Relaxed structures: Co3NiSi4

Biaxial strain was applied to Co3NiSi4 in the (11-20) plane. Positive strain is tensile. Indices refer to the conventional cell of the ordered crystal (R3). On the cubic axes of the simpler crystal in which Co and Ni aren't told apart, (11-20) is of the type {110}. The atoms and the rest of the lattice relaxed, so that the only stress is the imposed one.

Co3NiSi4 (R3), -2% biaxial strain in the (11-20) plane, relaxed in PBEsol (VASP):
8
Lattice="3.0566 0.0008 -3.1611 3.0541 -0.0007 3.1587 0.0198 -4.3139 0.001" pbc="T T T"
Si 3.638 -2.815 -1.594
Co 3.079 -0.623 -0.939
Co 1.534 -2.804 -0.659
Ni 5.224 -3.67 -0.013
Si 0.973 -0.685 0.008
Si 4.581 -1.483 0.61
Si 3.055 -3.649 0.975
Co 2.437 -1.525 1.607

Co3NiSi4 (R3), -2% biaxial strain in the (11-20) plane, relaxed in LDA (CP2K):
8
Lattice="3.0305 0.0007 -3.1344 3.0284 -0.0003 3.1323 0.0193 -4.2775 0.0007" pbc="T T T"
Si 3.603 -2.793 -1.58
Co 3.053 -0.616 -0.93
Co 1.521 -2.779 -0.655
Ni 5.181 -3.64 -0.012
Si 0.969 -0.682 0.007
Si 4.542 -1.468 0.601
Si 3.028 -3.616 0.971
Co 2.416 -1.514 1.593

Co3NiSi4 (R3), -1% biaxial strain in the (11-20) plane, relaxed in PBEsol (VASP):
8
Lattice="3.0866 0.0003 -3.1327 3.0864 -0.0003 3.1326 0.02 -4.3579 0.0004" pbc="T T T"
Si 3.677 -2.843 -1.575
Co 3.108 -0.629 -0.927
Co 1.552 -2.833 -0.656
Ni 5.278 -3.711 -0.005
Si 0.982 -0.692 0.003
Si 4.628 -1.496 0.604
Si 3.087 -3.684 0.969
Co 2.461 -1.543 1.588

Co3NiSi4 (R3), -1% biaxial strain in the (11-20) plane, relaxed in LDA (CP2K):
8
Lattice="3.0605 0.0004 -3.1067 3.0602 0 3.1064 0.0195 -4.3211 0.0003" pbc="T T T"
Si 3.641 -2.821 -1.562
Co 3.081 -0.623 -0.918
Co 1.538 -2.808 -0.652
Ni 5.235 -3.681 -0.005
Si 0.978 -0.688 0.003
Si 4.588 -1.48 0.595
Si 3.06 -3.65 0.965
Co 2.439 -1.532 1.575

Co3NiSi4 (R3), +1% biaxial strain in the (11-20) plane, relaxed in PBEsol (VASP):
8
Lattice="3.1494 -0.0001 -3.0848 3.1484 0.0001 3.0838 0.0204 -4.4459 -0.0001" pbc="T T T"
Si 3.753 -2.899 -1.548
Co 3.165 -0.642 -0.909
Co 1.588 -2.89 -0.652
Ni 5.385 -3.794 0.003
Si 1.002 -0.704 -0.002
Si 4.719 -1.521 0.591
Si 3.152 -3.752 0.955
Co 2.508 -1.581 1.556

Co3NiSi4 (R3), +1% biaxial strain in the (11-20) plane, relaxed in LDA (CP2K):
8
Lattice="3.1226 0.0001 -3.0587 3.1217 0.0003 3.0578 0.0199 -4.4084 -0.0001" pbc="T T T"
Si 3.716 -2.878 -1.535
Co 3.138 -0.635 -0.899
Co 1.575 -2.864 -0.648
Ni 5.342 -3.763 0.003
Si 0.998 -0.702 -0.002
Si 4.679 -1.503 0.583
Si 3.124 -3.717 0.952
Co 2.484 -1.569 1.543

Co3NiSi4 (R3), +2% biaxial strain in the (11-20) plane, relaxed in PBEsol (VASP):
8
Lattice="3.1816 -0.0001 -3.0638 3.1785 0.0001 3.0606 0.0206 -4.49 -0.0001" pbc="T T T"
Si 3.79 -2.927 -1.537
Co 3.194 -0.648 -0.902
Co 1.607 -2.919 -0.65
Ni 5.438 -3.836 0.005
Si 1.014 -0.711 -0.004
Si 4.764 -1.533 0.585
Si 3.185 -3.786 0.948
Co 2.53 -1.601 1.542

Co3NiSi4 (R3), +2% biaxial strain in the (11-20) plane, relaxed in LDA (CP2K):
8
Lattice="3.1544 0.0001 -3.0374 3.1517 0.0003 3.0346 0.0201 -4.4521 -0.0002" pbc="T T T"
Si 3.753 -2.907 -1.525
Co 3.167 -0.64 -0.892
Co 1.594 -2.892 -0.647
Ni 5.395 -3.805 0.004
Si 1.009 -0.709 -0.003
Si 4.723 -1.514 0.577
Si 3.157 -3.75 0.945
Co 2.506 -1.589 1.529

Co3NiSi4 (R3), +2% biaxial strain in the (11-20) plane, other dimensions held, relaxed in PBEsol (VASP):
8
Lattice="3.1801 0 -3.1076 3.1801 0 3.1076 0.0206 -4.49 0" pbc="T T T"
Si 3.788 -2.929 -1.559
Co 3.196 -0.644 -0.91
Co 1.604 -2.915 -0.662
Ni 5.445 -3.836 0.004
Si 1.015 -0.714 -0.002
Si 4.765 -1.534 0.595
Si 3.184 -3.787 0.965
Co 2.526 -1.602 1.569

Co3NiSi4 (R3), +2% biaxial strain in the (11-20) plane, other dimensions held, relaxed in LDA (CP2K):
8
Lattice="3.1531 0.0002 -3.0815 3.1531 0.0002 3.0815 0.0201 -4.4521 0" pbc="T T T"
Si 3.75 -2.909 -1.547
Co 3.169 -0.636 -0.899
Co 1.591 -2.888 -0.66
Ni 5.402 -3.806 0.004
Si 1.011 -0.711 -0.001
Si 4.725 -1.515 0.586
Si 3.156 -3.751 0.962
Co 2.501 -1.591 1.556
